Computed properties of BaCaAuGa (R3m)

BaCaAuGa was derived from BaCaIrGa (R3m) by replacing Ir by Au.

r2SCAN: meta-GGA DFT (our DFT code), gave the structure
PBEsol: plane-wave DFT (our DFT code), relaxed for itself

Computing times, on virtual CPUs of a shared AMD EPYC server
Method | k-points | One run
r2SCAN (our DFT code) | 9×9×9 | 84 s on 1 CPU
PBEsol (our DFT code) | 9×9×9 | 54 s on 1 CPU
TM (VASP) | 9×9×9 | not given
r2SCAN+SOC (our DFT code) | 9×9×9 | 2.8 min on 1 CPU
HSE06 (our DFT code) | 7×7×7 | 50 s on 4 CPUs
M06-SX (VASP) | 8×8×8 | not given
One run is the wall time to compute the 4-atom cell from scratch, at fixed geometry with those k-points, plus any analysis of its bands, orbitals and charges, which differs between methods. M06-SX (VASP) takes its exact exchange from every second k-point along each axis.

The plasma energy is the unscreened one, from the bands' slopes on the Fermi surface, which was sampled on a fine grid of its own, and not on the k-mesh. It is not the plasmon's energy, which is shifted by transitions between bands. Among metals that have been measured, Drude fits to optical data mostly come within 10% of such values for simple and noble metals. They are up to about 40% lower for transition metals and their compounds, and lower still for strongly correlated ones. The mean over directions is a root mean square. Spin-orbit coupling can matter with Au: in tests on metals with 5d elements, it lowered the plasma energy by 5% typically and 17% at most. The resistivity is only the part that phonons cause in a perfect, ordered crystal, by the Boltzmann equation with harmonic phonons and no thermal expansion. In tests, half of 74 compounds measured 1.1 to 2 times r2SCAN's value, or 1.2 to 2.1 times PBEsol's, in part from their defects. A quarter measured more, carbides often several times as much, and a few about a third less than was computed. Spin-orbit coupling is left out, and can matter with Au: in tests with Ta, W, Re, Ir and Pt, leaving it out put the resistivity 4 to 36% low. The mean over directions is the inverse of the mean conductivity, and is near a polycrystal's value.

The crystal is trigonal (R3m). Its primitive cell in extended XYZ format, in Å:
4
Lattice="2.2968 3.9782 0 -2.2968 3.9782 0 0 -2.6521 7.5415" pbc="T T T"
Ca 0 5.304 3.746
Ga 0 2.652 5.379
Ba 0 0 0.037
Au 0 0 5.364

Property | r2SCAN | PBEsol
Formation energy (eV/atom) | −0.577 | −0.530
Volume per atom (Å³) | 34.45 | 32.70
Resistivity from phonons at 300 K (mean over directions), in μΩ cm | 59.9 | 57.2
Drude plasma energy (mean over directions), in eV | 3.07 | 3.05

It has no band gap in r2SCAN. It has none in HSE06 or M06-SX either.

At 0 K, r2SCAN finds no imaginary vibration in a supercell of 256 atoms.